Trigonal LaNd3Zr4O14 from first principles

LaNd3Zr4O14 was derived from Nd2Zr2O7 (Fd-3m) by replacing 25% of the Nd by La in an ordered pattern.

How was it computed?
Structure relaxed by PBEsol in the program VASP. Relaxed separately: the machine-learned potential MACE-MPA-0.

Computing times, on virtual CPUs of a shared server
Method | k-points | One run
PBEsol (VASP) | 3×3×3 | 6.9 min on 16 CPUs
MACE-MPA-0 | n/a | 1 s on 1 CPU
One run is the wall time to compute the 22-atom cell from scratch, at fixed geometry with those k-points, plus any analysis of its bands, orbitals and charges, which differs between methods.

PBEsol: Without U the 4f levels lie too near the Fermi level. The spins were started parallel, and another order may lie lower.

Where are the atoms?
The crystal is trigonal, R-3m (No. 166, hexagonal axes), with a = 7.510 Å, c = 18.455 Å. Its sites are O 6c (0, 0, 0.3725), 18h (0.1399, 0.2798, 0.1953), 18h (0.2815, 0.1407, 0.0547); Zr 3a (0, 0, 0), 9d (0, 1/2, 1/2); La 3b (0, 0, 1/2); Nd 9e (0, 1/2, 0). La has 8 O at 2.35 to 2.57 Å; Nd has 8 O at 2.29 to 2.57 Å; Zr has 6 O at 2.08 to 2.09 Å.

What does the calculation predict?
Property | PBEsol | MACE-MPA-0
Band gap (eV) | 0.30 | n/a
Formation energy (eV/atom) | −3.557 | −3.590
Spin moment per atom (μB) | 0.41 | n/a
Volume per atom (Å³) | 13.66 | 14.38
Bulk modulus (GPa) | n/a | 166

In PBEsol the valence edge is mainly Nd f; the conduction edge is mainly Nd f.

What has been measured?
The measured lattice constant a is 10.7 Å at 300 K (Léger et al., 2024; on samples of about this composition whose sites are disordered), while PBEsol gives 10.632 Å for the parent's cell size.

What is known of its stability?
At 0 K, MACE-MPA-0 finds it unstable, with imaginary vibration at the zone centre (down to 25i cm⁻¹).